Relaxed structures from a DFT study of Cl on C's site in SiC (F-43m)

They can include metastable forms, forms that only their symmetry keeps from distorting, and reference structures, such as a clean host or a free molecule. Many lattices were held, and may come from another functional.

A supercell with the defect (31 C, 1 Cl and 32 Si atoms, charge +1), relaxed in r2SCAN:
64
Lattice="0 8.7081 0 -8.7081 0 0 0 0 8.7081" pbc="T T T"
Cl -7.619 1.089 1.089
C -3.265 1.089 1.089
C -5.42 3.288 1.103
C -1.11 3.288 1.076
C -7.619 5.443 1.089
C -3.265 5.443 1.089
C -5.42 7.598 1.075
C -1.11 7.598 1.103
Si -4.344 2.182 2.183
Si -6.525 4.363 2.183
Si -2.193 4.371 2.193
Si -4.337 6.515 2.193
Si -0.005 6.522 2.183
Si -2.186 8.703 2.183
Si -0.254 2.432 2.432
Si -6.276 8.454 2.433
C -5.42 1.102 3.288
C -1.11 1.075 3.288
C -7.605 3.288 3.288
C -3.271 3.267 3.268
C -5.441 5.437 3.268
C -1.089 5.449 3.268
C -7.633 7.598 3.288
C -3.259 7.619 3.268
Si -6.525 2.182 4.364
Si -2.193 2.193 4.371
Si -4.356 4.351 4.352
Si -0.015 4.371 4.371
Si -6.515 6.515 4.371
Si -2.173 6.534 4.352
Si -4.337 8.693 4.371
Si -0.005 8.703 4.364
C -7.619 1.089 5.443
C -3.265 1.089 5.443
C -5.441 3.267 5.437
C -1.089 3.267 5.449
C -7.619 5.443 5.443
C -3.265 5.443 5.443
C -5.441 7.619 5.449
C -1.089 7.619 5.437
Si -4.337 2.193 6.515
Si -0.005 2.182 6.523
Si -6.515 4.371 6.515
Si -2.173 4.351 6.535
Si -4.356 6.534 6.535
Si -0.015 6.515 6.515
Si -6.525 8.703 6.523
Si -2.193 8.693 6.515
C -5.42 1.075 7.599
C -1.11 1.102 7.599
C -7.633 3.288 7.599
C -3.259 3.267 7.619
C -5.441 5.449 7.619
C -1.089 5.437 7.619
C -7.605 7.598 7.599
C -3.271 7.619 7.619
Si -6.276 2.432 8.454
Si -0.254 8.454 8.454
Si -2.186 2.182 8.704
Si -4.337 4.371 8.693
Si -0.005 4.363 8.704
Si -6.525 6.522 8.704
Si -2.193 6.515 8.693
Si -4.344 8.703 8.704

A supercell with the defect (107 C, 1 Cl and 108 Si atoms, charge +1), relaxed in r2SCAN:
216
Lattice="0 13.0622 0 -13.0622 0 0 0 0 13.0622" pbc="T T T"
Cl -11.975 1.088 1.089
C -7.617 1.088 1.089
C -3.268 1.089 1.088
C -9.773 3.289 1.097
C -5.443 3.267 1.088
C -1.115 3.291 1.077
C -11.974 5.446 1.089
C -7.609 5.453 1.092
C -3.277 5.454 1.086
C -9.795 7.62 1.088
C -5.443 7.62 1.088
C -1.091 7.62 1.089
C -11.974 9.794 1.088
C -7.608 9.785 1.086
C -3.276 9.786 1.091
C -9.771 11.947 1.077
C -1.114 11.949 1.099
C -5.443 11.972 1.088
Si -8.687 2.18 2.181
Si -4.363 2.182 2.181
Si -10.882 4.375 2.181
Si -6.524 4.357 2.181
Si -2.209 4.387 2.192
Si -8.705 6.538 2.181
Si -4.362 6.539 2.18
Si -0.005 6.541 2.182
Si -10.88 8.699 2.181
Si -6.523 8.701 2.18
Si -2.18 8.702 2.18
Si -8.676 10.853 2.192
Si -4.36 10.883 2.18
Si -0.003 10.866 2.18
Si -6.521 13.058 2.182
Si -2.197 13.059 2.18
Si -0.257 2.437 2.434
Si -10.626 12.805 2.434
C -9.771 1.1 3.292
C -5.443 1.089 3.267
C -1.114 1.078 3.29
C -11.962 3.291 3.292
C -7.617 3.267 3.267
C -3.278 3.27 3.27
C -9.796 5.446 3.267
C -5.444 5.446 3.268
C -1.094 5.455 3.271
C -11.974 7.62 3.267
C -7.616 7.618 3.268
C -3.269 7.621 3.268
C -9.792 9.784 3.27
C -5.441 9.793 3.268
C -1.09 9.794 3.267
C -11.985 11.949 3.29
C -7.608 11.969 3.271
C -3.269 11.973 3.267
Si -10.881 2.181 4.375
Si -6.525 2.18 4.357
Si -2.209 2.193 4.386
Si -8.708 4.354 4.354
Si -4.364 4.361 4.36
Si -0.015 4.387 4.386
Si -10.883 6.538 4.357
Si -6.53 6.533 4.357
Si -2.183 6.542 4.36
Si -8.702 8.698 4.36
Si -4.355 8.707 4.357
Si -0.003 8.702 4.357
Si -10.869 10.853 4.386
Si -6.521 10.879 4.36
Si -2.177 10.885 4.354
Si -8.676 13.047 4.386
Si -4.36 13.06 4.357
Si -0.003 13.059 4.374
C -11.974 1.089 5.445
C -9.795 3.267 5.446
C -5.444 3.268 5.446
C -7.62 5.442 5.442
C -3.268 5.445 5.445
C -9.795 7.618 5.446
C -5.443 7.62 5.444
C -1.091 7.621 5.446
C -7.618 9.795 5.445
C -3.265 9.797 5.442
C -5.441 11.972 5.446
C -1.09 11.973 5.446
C -7.609 1.091 5.454
C -3.276 1.086 5.453
C -1.093 3.27 5.455
C -11.971 5.454 5.454
C -11.976 9.786 5.453
C -9.792 11.97 5.455
Si -8.705 2.18 6.537
Si -4.361 2.181 6.538
Si -0.004 2.182 6.54
Si -10.882 4.357 6.537
Si -6.53 4.357 6.532
Si -2.183 4.361 6.541
Si -8.705 6.533 6.532
Si -4.356 6.534 6.533
Si -0.003 6.539 6.539
Si -10.881 8.701 6.538
Si -6.528 8.706 6.533
Si -2.18 8.707 6.532
Si -8.702 10.879 6.541
Si -4.355 10.883 6.532
Si -0.003 10.883 6.537
Si -10.88 13.059 6.54
Si -6.523 13.059 6.539
Si -2.18 13.06 6.537
C -9.795 1.089 7.62
C -5.443 1.089 7.62
C -1.091 1.089 7.62
C -11.974 3.267 7.62
C -7.617 3.267 7.619
C -3.269 3.268 7.621
C -9.795 5.446 7.619
C -5.443 5.444 7.62
C -1.091 5.446 7.621
C -11.974 7.62 7.62
C -7.618 7.62 7.62
C -3.267 7.62 7.62
C -9.795 9.793 7.621
C -5.443 9.795 7.62
C -1.091 9.793 7.618
C -11.974 11.972 7.62
C -7.616 11.971 7.621
C -3.269 11.972 7.618
Si -10.881 2.181 8.699
Si -6.524 2.181 8.701
Si -2.18 2.18 8.702
Si -8.702 4.361 8.698
Si -4.355 4.357 8.707
Si -0.004 4.357 8.701
Si -10.882 6.539 8.701
Si -6.529 6.534 8.706
Si -2.18 6.533 8.706
Si -8.705 8.707 8.707
Si -4.356 8.706 8.705
Si -0.003 8.701 8.7
Si -10.883 10.882 8.702
Si -6.53 10.883 8.706
Si -2.183 10.879 8.698
Si -8.705 13.059 8.701
Si -4.362 13.059 8.7
Si -0.005 13.058 8.698
C -11.974 1.088 9.794
C -7.609 1.085 9.786
C -3.277 1.091 9.785
C -9.793 3.27 9.786
C -5.442 3.267 9.794
C -1.09 3.267 9.794
C -7.618 5.444 9.795
C -3.265 5.442 9.797
C -11.978 5.453 9.786
C -9.795 7.621 9.794
C -5.443 7.62 9.795
C -1.091 7.618 9.793
C -11.971 9.785 9.785
C -7.62 9.797 9.797
C -3.268 9.795 9.795
C -9.796 11.972 9.794
C -5.444 11.971 9.793
C -1.094 11.969 9.785
Si -8.675 2.191 10.852
Si -4.36 2.18 10.882
Si -0.004 2.18 10.864
Si -10.871 4.388 10.852
Si -6.521 4.361 10.879
Si -2.177 4.354 10.885
Si -8.702 6.541 10.879
Si -4.355 6.533 10.882
Si -0.004 6.538 10.882
Si -10.882 8.702 10.882
Si -6.53 8.707 10.882
Si -2.183 8.698 10.879
Si -8.708 10.885 10.885
Si -4.364 10.879 10.879
Si -0.015 10.853 10.853
Si -2.209 13.047 10.853
Si -10.882 13.059 10.864
Si -6.524 13.059 10.882
C -1.115 1.1 11.948
C -11.962 11.947 11.948
C -9.773 1.08 11.95
C -5.443 1.089 11.972
C -11.982 3.289 11.95
C -7.609 3.27 11.97
C -3.269 3.267 11.972
C -5.442 5.446 11.972
C -1.09 5.446 11.973
C -9.793 5.453 11.97
C -11.974 7.62 11.972
C -7.617 7.621 11.972
C -3.269 7.618 11.972
C -9.795 9.793 11.972
C -5.444 9.793 11.972
C -1.093 9.784 11.969
C -7.617 11.972 11.973
C -3.278 11.97 11.969
Si -10.647 2.415 12.824
Si -0.257 12.805 12.803
Si -8.675 4.388 13.048
Si -2.209 10.853 13.046
Si -6.522 2.181 13.058
Si -2.198 2.181 13.058
Si -4.36 4.357 13.059
Si -0.004 4.375 13.059
Si -10.881 6.541 13.058
Si -6.524 6.539 13.059
Si -2.18 6.538 13.06
Si -8.705 8.702 13.059
Si -4.361 8.701 13.058
Si -0.004 8.699 13.057
Si -10.881 10.865 13.058
Si -6.525 10.882 13.06
Si -8.687 13.059 13.059
Si -4.363 13.059 13.057

A supercell with the defect (31 C, 1 Cl and 32 Si atoms, charge +1), relaxed in HSE06 with r2SCAN's correction to the forces for the k-mesh:
64
Lattice="0 8.6873 0 -8.6873 0 0 0 0 8.6873" pbc="T T T"
Cl -7.604 1.085 1.088
C -3.259 1.085 1.087
C -5.409 3.279 1.101
C -1.109 3.279 1.073
C -7.603 5.429 1.087
C -3.259 5.429 1.087
C -5.409 7.579 1.073
C -1.109 7.579 1.1
Si -4.334 2.178 2.176
Si -6.51 4.354 2.176
Si -2.188 4.362 2.186
Si -4.326 6.5 2.186
Si -0.005 6.507 2.176
Si -2.181 8.683 2.176
Si -0.252 2.425 2.423
Si -6.262 8.436 2.423
C -5.409 1.099 3.281
C -1.109 1.072 3.281
C -7.589 3.279 3.281
C -3.264 3.258 3.26
C -5.43 5.424 3.26
C -1.089 5.434 3.26
C -7.616 7.579 3.281
C -3.254 7.6 3.26
Si -4.346 4.342 4.34
Si -2.168 6.52 4.34
Si -6.51 2.178 4.352
Si -2.189 2.188 4.36
Si -0.014 4.362 4.36
Si -6.5 6.499 4.36
Si -4.326 8.674 4.36
Si -0.005 8.683 4.352
C -7.603 1.085 5.431
C -3.259 1.085 5.431
C -5.43 3.258 5.426
C -1.089 3.258 5.435
C -7.603 5.429 5.431
C -3.259 5.429 5.431
C -5.43 7.599 5.435
C -1.089 7.6 5.426
Si -4.326 2.188 6.498
Si -0.005 2.178 6.505
Si -2.168 4.342 6.518
Si -6.5 4.362 6.498
Si -4.346 6.52 6.518
Si -0.014 6.5 6.497
Si -6.51 8.683 6.505
Si -2.189 8.674 6.497
C -5.409 1.072 7.581
C -1.109 1.099 7.581
C -7.617 3.279 7.581
C -3.254 3.258 7.601
C -5.43 5.434 7.601
C -1.089 5.424 7.601
C -7.589 7.579 7.58
C -3.264 7.599 7.601
Si -6.261 2.427 8.432
Si -0.252 8.436 8.434
Si -2.181 2.178 8.681
Si -4.326 4.362 8.671
Si -0.005 4.354 8.681
Si -6.51 6.507 8.681
Si -2.189 6.499 8.672
Si -4.334 8.683 8.681

A supercell with the defect (31 C, 1 Cl and 32 Si atoms, charge +1), relaxed in PBEsol with r2SCAN's correction to the forces for the k-mesh:
64
Lattice="0 8.7165 0 -8.7165 0 0 0 0 8.7165" pbc="T T T"
Cl -7.627 1.091 1.089
C -3.27 1.089 1.091
C -5.426 3.291 1.107
C -1.113 3.291 1.075
C -7.628 5.447 1.091
C -3.27 5.447 1.091
C -5.427 7.604 1.075
C -1.114 7.603 1.107
Si -4.348 2.186 2.184
Si -6.532 4.369 2.184
Si -2.196 4.376 2.193
Si -4.341 6.521 2.193
Si -0.005 6.528 2.184
Si -2.189 8.712 2.184
Si -0.253 2.433 2.432
Si -6.284 8.464 2.432
C -5.427 1.104 3.292
C -1.114 1.072 3.293
C -7.613 3.291 3.292
C -3.275 3.269 3.271
C -5.448 5.443 3.271
C -1.092 5.451 3.271
C -7.645 7.603 3.293
C -3.266 7.625 3.271
Si -6.532 2.185 4.367
Si -2.196 2.195 4.375
Si -4.36 4.357 4.355
Si -0.015 4.376 4.375
Si -6.522 6.521 4.375
Si -2.176 6.541 4.355
Si -4.341 8.703 4.375
Si -0.005 8.712 4.368
C -7.628 1.089 5.449
C -3.27 1.089 5.449
C -5.448 3.269 5.443
C -7.628 5.447 5.449
C -3.27 5.447 5.449
C -1.092 7.625 5.445
C -1.092 3.269 5.453
C -5.448 7.625 5.453
Si -4.341 2.196 6.52
Si -0.005 2.186 6.527
Si -6.521 4.376 6.52
Si -2.176 4.357 6.539
Si -4.36 6.542 6.539
Si -0.015 6.521 6.52
Si -6.532 8.712 6.527
Si -2.196 8.703 6.52
C -5.426 1.072 7.605
C -1.113 1.104 7.605
C -7.645 3.291 7.605
C -3.265 3.269 7.627
C -1.092 5.443 7.627
C -5.448 5.453 7.627
C -7.613 7.604 7.605
C -3.275 7.625 7.627
Si -6.276 2.441 8.455
Si -0.253 8.464 8.463
Si -2.188 2.185 8.711
Si -4.341 4.376 8.7
Si -0.005 4.369 8.711
Si -6.532 6.529 8.711
Si -2.196 6.521 8.701
Si -4.348 8.712 8.711
